Relaxed structures: CsNiF3

In CsNiF3, the spins of the Ni atoms were started parallel, alternating in sign from one plane of Ni to the next, or absent. The atoms, the lattice and the sizes of the moments relaxed in each state.

CsNiF3 (P63/mmc), spins ferromagnetic, relaxed in r2SCAN:
{"group": "P6_3/mmc", "cell": {"a": 6.232, "c": 5.203}, "sites": [["Cs", "2d", "1/3", "2/3", 0.75], ["F", "6h", 0.142, 0.2841, 0.25], ["Ni", "2a", 0, 0, 0]]}

CsNiF3 (P63/mmc), spins ferromagnetic, relaxed in PBEsol:
{"group": "P6_3/mmc", "cell": {"a": 6.178, "c": 5.198}, "sites": [["Cs", "2d", "1/3", "2/3", 0.75], ["F", "6h", 0.1428, 0.2856, 0.25], ["Ni", "2a", 0, 0, 0]]}

CsNiF3 (P63/mmc), spins ferromagnetic, relaxed in r2SCAN+rVV10:
{"group": "P6_3/mmc", "cell": {"a": 6.147, "c": 5.163}, "sites": [["Cs", "2d", "1/3", "2/3", 0.75], ["F", "6h", 0.1442, 0.2884, 0.25], ["Ni", "2a", 0, 0, 0]]}

CsNiF3 (P63/mmc), spins alternating (0001) planes, relaxed in r2SCAN:
{"group": "P6_3/mmc", "cell": {"a": 6.234, "c": 5.202}, "sites": [["Cs", "2c", "1/3", "2/3", 0.25], ["F", "6h", 0.1421, 0.2841, 0.75], ["Ni", "2a", 0, 0, 0]]}

CsNiF3 (P63/mmc), spins alternating (0001) planes, relaxed in PBEsol:
{"group": "P6_3/mmc", "cell": {"a": 6.181, "c": 5.19}, "sites": [["Cs", "2c", "1/3", "2/3", 0.25], ["F", "6h", 0.143, 0.2859, 0.75], ["Ni", "2a", 0, 0, 0]]}

CsNiF3 (P63/mmc), spins alternating (0001) planes, relaxed in r2SCAN+rVV10:
{"group": "P6_3/mmc", "cell": {"a": 6.149, "c": 5.161}, "sites": [["Cs", "2d", "1/3", "2/3", 0.75], ["F", "6h", 0.1443, 0.2885, 0.25], ["Ni", "2a", 0, 0, 0]]}

CsNiF3 (P63/mmc), no spin, relaxed in r2SCAN:
{"group": "P6_3/mmc", "cell": {"a": 6.229, "c": 5.116}, "sites": [["Cs", "2d", "1/3", "2/3", 0.75], ["F", "6h", 0.1435, 0.287, 0.25], ["Ni", "2a", 0, 0, 0]]}

CsNiF3 (P63/mmc), no spin, relaxed in PBEsol:
{"group": "P6_3/mmc", "cell": {"a": 6.16, "c": 5.187}, "sites": [["Cs", "2d", "1/3", "2/3", 0.75], ["F", "6h", 0.1433, 0.2865, 0.25], ["Ni", "2a", 0, 0, 0]]}

CsNiF3 (P63/mmc), no spin, relaxed in r2SCAN+rVV10:
{"group": "P6_3/mmc", "cell": {"a": 6.147, "c": 5.064}, "sites": [["Cs", "2d", "1/3", "2/3", 0.75], ["F", "6h", 0.1459, 0.2918, 0.25], ["Ni", "2a", 0, 0, 0]]}
